Computed properties of MgZn3Ge2Si2N8 (P1)

This crystal was derived from Mg2GeSiN4 (Pc; itself made from MgSiN2 by substitution) by replacing 75% of the Mg by Zn in an ordered pattern.

We optimised the atoms and lattice with plane-wave PBE in VASP. We then ran the hybrid HSE06@PBE (GPAW) on the result. For comparison we relaxed it with the machine-learned potential PET-MAD-S 1.6+D3(BJ).

Computing times, on virtual CPUs of a shared server
Method | k-points | One run
PBE (VASP) | 5×4×5 | not given
GLLB-SC (GPAW) | 5×4×5 | 8.7 min on 4 CPUs
HSE06@PBE (GPAW) | 3×2×3 | 7.1 min on 4 CPUs
PET-MAD-S 1.6+D3(BJ) | n/a | under 1 s on 1 CPU
One run is the wall time to compute the 16-atom cell from scratch, at fixed geometry with those k-points, plus any analysis of its bands, orbitals and charges, which differs between methods.

The HSE06@PBE k-mesh misses a band edge, which was reached by a step of 0.17 eV along the PBE bands.

The crystal is triclinic (P1). Its primitive cell in extended XYZ format, in Å:
16
Lattice="5.158 0.0015 0.0021 0.0019 6.4437 0.0012 0.0022 0.001 5.3969" pbc="T T T"
N 2.084 5.849 3.298
N 4.625 3.939 2.179
N 4.621 2.494 4.874
N 2.063 0.605 0.599
N 1.87 2.25 2.984
N 1.868 4.197 0.282
N 4.335 5.536 5.06
N 4.332 0.92 2.332
Mg 5.137 5.669 3.164
Zn 2.565 2.385 4.949
Zn 2.57 4.057 2.249
Zn 5.154 0.781 0.464
Si 2.582 5.665 4.998
Si 2.581 0.791 2.294
Ge 5.15 4.037 0.398
Ge 5.151 2.398 3.083

Method | Band gap (eV) | Formation energy (eV/atom) | Volume per atom (Å³) | Bulk modulus (GPa)
PBE | 2.72 | −0.578 | 11.21 | n/a
HSE06@PBE | 4.13 | n/a | n/a | n/a
PET-MAD-S 1.6+D3(BJ) | n/a | −0.829 | 10.78 | 188

In PBE the gap is indirect; the valence edge is mainly N p. In GPAW, PBE gives a formation energy of −0.531 eV/atom.

At 0 K, PET-MAD-S 1.6+D3(BJ) finds no imaginary vibration in a supercell of 64 atoms.